Relaxed structures: Ti2CoPd

In Ti2CoPd, a fraction x of the Co atoms was replaced by Ni. Every composition used one cell of 12 atoms with 3 of these sites, and the atoms and the lattice relaxed.

Ti2CoPd (Cmmm), relaxed in r2SCAN:
{"group": "Cmmm", "cell": {"a": 3.968, "b": 3.973, "c": 7.139}, "sites": [["Co", "2b", 0, 0.5, 0], ["Pd", "2c", 0, 0.5, 0.5], ["Ti", "4k", 0, 0, 0.2259]]}

Ti2CoPd (Cmmm), relaxed in PBEsol:
{"group": "Cmmm", "cell": {"a": 3.946, "b": 3.954, "c": 7.071}, "sites": [["Co", "2b", 0, 0.5, 0], ["Pd", "2c", 0, 0.5, 0.5], ["Ti", "4k", 0, 0, 0.2254]]}

Ti2CoPd (Cmmm), relaxed in r2SCAN+rVV10:
{"group": "Cmmm", "cell": {"a": 3.954, "b": 3.96, "c": 7.121}, "sites": [["Co", "2b", 0, 0.5, 0], ["Pd", "2c", 0, 0.5, 0.5], ["Ti", "4k", 0, 0, 0.2261]]}

Ti2CoPd (Cmmm), relaxed in HSE06:
{"group": "Cmmm", "cell": {"a": 3.937, "b": 3.939, "c": 7.205}, "sites": [["Co", "2b", 0, 0.5, 0], ["Pd", "2c", 0, 0.5, 0.5], ["Ti", "4k", 0, 0, 0.2266]]}

Ti2CoPd (Cmmm), relaxed in HSE12:
{"group": "Cmmm", "cell": {"a": 3.925, "b": 3.938, "c": 7.211}, "sites": [["Co", "2b", 0, 0.5, 0], ["Pd", "2c", 0, 0.5, 0.5], ["Ti", "4k", 0, 0, 0.227]]}

Ti6Co2NiPd3 (Cmmm), unstable to distortion according to a learned potential, relaxed in r2SCAN:
{"group": "Cmmm", "cell": {"a": 3.978, "b": 11.935, "c": 7.147}, "sites": [["Co", "4i", 0, 0.1649, 0], ["Ni", "2b", 0, 0.5, 0], ["Pd", "2c", 0, 0.5, 0.5], ["Pd", "4j", 0, 0.167, 0.5], ["Ti", "4k", 0, 0, 0.2299], ["Ti", "8n", 0, 0.3323, 0.2263]]}

Ti6Co2NiPd3 (Cmmm), unstable to distortion according to a learned potential, relaxed in PBEsol:
{"group": "Cmmm", "cell": {"a": 3.949, "b": 11.842, "c": 7.109}, "sites": [["Co", "4i", 0, 0.1644, 0], ["Ni", "2b", 0, 0.5, 0], ["Pd", "2c", 0, 0.5, 0.5], ["Pd", "4j", 0, 0.167, 0.5], ["Ti", "4k", 0, 0, 0.23], ["Ti", "8n", 0, 0.3322, 0.226]]}

Ti6Co2NiPd3 (Cmmm), unstable to distortion according to a learned potential, relaxed in r2SCAN+rVV10:
{"group": "Cmmm", "cell": {"a": 3.963, "b": 11.889, "c": 7.134}, "sites": [["Co", "4i", 0, 0.1649, 0], ["Ni", "2b", 0, 0.5, 0], ["Pd", "2c", 0, 0.5, 0.5], ["Pd", "4j", 0, 0.167, 0.5], ["Ti", "4k", 0, 0, 0.2301], ["Ti", "8n", 0, 0.3323, 0.2265]]}

Ti6Co2NiPd3 (Cmmm), unstable to distortion according to a learned potential, relaxed in HSE06:
{"group": "Cmmm", "cell": {"a": 3.965, "b": 11.915, "c": 7.146}, "sites": [["Co", "4i", 0, 0.1662, 0], ["Ni", "2b", 0, 0.5, 0], ["Pd", "2c", 0, 0.5, 0.5], ["Pd", "4j", 0, 0.167, 0.5], ["Ti", "4k", 0, 0, 0.2298], ["Ti", "8n", 0, 0.3326, 0.2263]]}

Ti6Co2NiPd3 (Cmmm), unstable to distortion according to a learned potential, relaxed in HSE12:
{"group": "Cmmm", "cell": {"a": 3.959, "b": 11.913, "c": 7.136}, "sites": [["Co", "4i", 0, 0.1671, 0], ["Ni", "2b", 0, 0.5, 0], ["Pd", "2c", 0, 0.5, 0.5], ["Pd", "4j", 0, 0.1669, 0.5], ["Ti", "4k", 0, 0, 0.2292], ["Ti", "8n", 0, 0.3329, 0.2265]]}

Ti6CoNi2Pd3 (Cmmm), unstable to distortion according to a learned potential, relaxed in PBEsol:
{"group": "Cmmm", "cell": {"a": 3.935, "b": 11.812, "c": 7.182}, "sites": [["Co", "2b", 0, 0.5, 0], ["Ni", "4i", 0, 0.1703, 0], ["Pd", "2c", 0, 0.5, 0.5], ["Pd", "4j", 0, 0.1663, 0.5], ["Ti", "4k", 0, 0, 0.2264], ["Ti", "8n", 0, 0.3345, 0.2313]]}

Ti6CoNi2Pd3 (Cmmm), unstable to distortion according to a learned potential, relaxed in r2SCAN+rVV10:
{"group": "Cmmm", "cell": {"a": 3.956, "b": 11.887, "c": 7.179}, "sites": [["Co", "2b", 0, 0.5, 0], ["Ni", "4i", 0, 0.1701, 0], ["Pd", "2c", 0, 0.5, 0.5], ["Pd", "4j", 0, 0.1663, 0.5], ["Ti", "4k", 0, 0, 0.2264], ["Ti", "8n", 0, 0.3345, 0.2311]]}

Ti6CoNi2Pd3 (Cmmm), unstable to distortion according to a learned potential, relaxed in HSE12:
{"group": "Cmmm", "cell": {"a": 3.96, "b": 11.934, "c": 7.165}, "sites": [["Co", "2b", 0, 0.5, 0], ["Ni", "4i", 0, 0.17, 0], ["Pd", "2c", 0, 0.5, 0.5], ["Pd", "4j", 0, 0.1665, 0.5], ["Ti", "4k", 0, 0, 0.226], ["Ti", "8n", 0, 0.3345, 0.231]]}

Ti2NiPd (Cmmm), relaxed in r2SCAN:
{"group": "Cmmm", "cell": {"a": 3.96, "b": 3.962, "c": 7.272}, "sites": [["Ni", "2b", 0, 0.5, 0], ["Pd", "2c", 0, 0.5, 0.5], ["Ti", "4k", 0, 0, 0.2319]]}

Ti2NiPd (Cmmm), relaxed in PBEsol:
{"group": "Cmmm", "cell": {"a": 3.918, "b": 3.921, "c": 7.27}, "sites": [["Ni", "2b", 0, 0.5, 0], ["Pd", "2c", 0, 0.5, 0.5], ["Ti", "4k", 0, 0, 0.2324]]}

Ti2NiPd (Cmmm), relaxed in r2SCAN+rVV10:
{"group": "Cmmm", "cell": {"a": 3.946, "b": 3.947, "c": 7.256}, "sites": [["Ni", "2b", 0, 0.5, 0], ["Pd", "2c", 0, 0.5, 0.5], ["Ti", "4k", 0, 0, 0.232]]}

Ti2NiPd (started in Cmmm), relaxed in HSE06:
{"group": "P4/mmm", "cell": {"a": 2.804, "c": 7.244}, "sites": [["Ni", "1c", 0.5, 0.5, 0], ["Pd", "1d", 0.5, 0.5, 0.5], ["Ti", "2g", 0, 0, 0.2321]]}

Ti2NiPd (started in Cmmm), relaxed in HSE12:
{"group": "P4/mmm", "cell": {"a": 2.815, "c": 7.178}, "sites": [["Ni", "1c", 0.5, 0.5, 0], ["Pd", "1d", 0.5, 0.5, 0.5], ["Ti", "2g", 0, 0, 0.2308]]}
